LuScN2 (P3m1)

This crystal was derived from YScN2 (P3m1; itself made from ScN by substitution) by replacing Y by Lu.

Method
Our DFT code relaxed the cell in r2SCAN, with our DFT code's soft PAW datasets, plane waves to 500 eV, Gaussian smearing of 0.1 eV. That geometry also served for the hybrid HSE06 (our DFT code). A copy was also relaxed with PBEsol (our DFT code) and the machine-learned potential PET-OMat-S.

Computing times, on virtual CPUs of a shared AMD EPYC server
Method | k-points | One run
r2SCAN (our DFT code) | 12×12×2 | 85 s on 1 CPU
r2SCAN (VASP) | 12×12×2 | not given
PBEsol (our DFT code) | 12×12×2 | 47 s on 1 CPU
TM (VASP) | 12×12×2 | not given
r2SCAN+SOC (our DFT code) | 12×12×2 | 1.7 min on 2 CPUs
HSE06 (our DFT code) | 7×7×1 | 64 s on 2 CPUs
PET-OMat-S | n/a | under 1 s on 1 CPU
One run is the wall time to compute the 12-atom cell from scratch, at fixed geometry with those k-points, plus any analysis of its bands, orbitals and charges, which differs between methods.

The density of states is a broadened average over interpolated bands, and can be 20% or more from the value at the Fermi level itself.

Properties
Property | Method and value
Band gap (eV) | r2SCAN gives 0.20, HSE06 gives 0.83, PBEsol gives 0.00
Formation energy (eV/atom) | r2SCAN gives −2.118, PBEsol gives −1.983, PET-OMat-S gives −1.936
Volume per atom (Å³) | r2SCAN gives 12.33, PBEsol gives 12.06, PET-OMat-S gives 12.48
Bulk modulus (GPa) | PBEsol gives 197, PET-OMat-S gives 184
Density of states within 0.4 eV of E_F (states/eV per atom) | PBEsol gives 0.05
Shear modulus (GPa) | PBEsol gives 156, PET-OMat-S gives 141
Debye temperature from elasticity (K) | PBEsol gives 612, PET-OMat-S gives 585

Stability
At 0 K, PBEsol finds no imaginary vibration at the zone centre.

Structure
The crystal is trigonal (P3m1). Its primitive cell in extended XYZ format, in Å:
12
Lattice="3.2678 0 0 -1.6339 2.83 0 0 0 15.9947" pbc="T T T"
N 1.634 0.943 1.256
N 0 0 4.011
N 0 1.887 6.588
N 1.634 0.943 9.347
N 0 0 12.104
N 0 1.887 14.678
Sc 0 0 15.961
Sc 1.634 0.943 5.299
Sc 1.634 0.943 13.396
Lu 0 1.887 2.633
Lu 0 0 7.963
Lu 0 1.887 10.73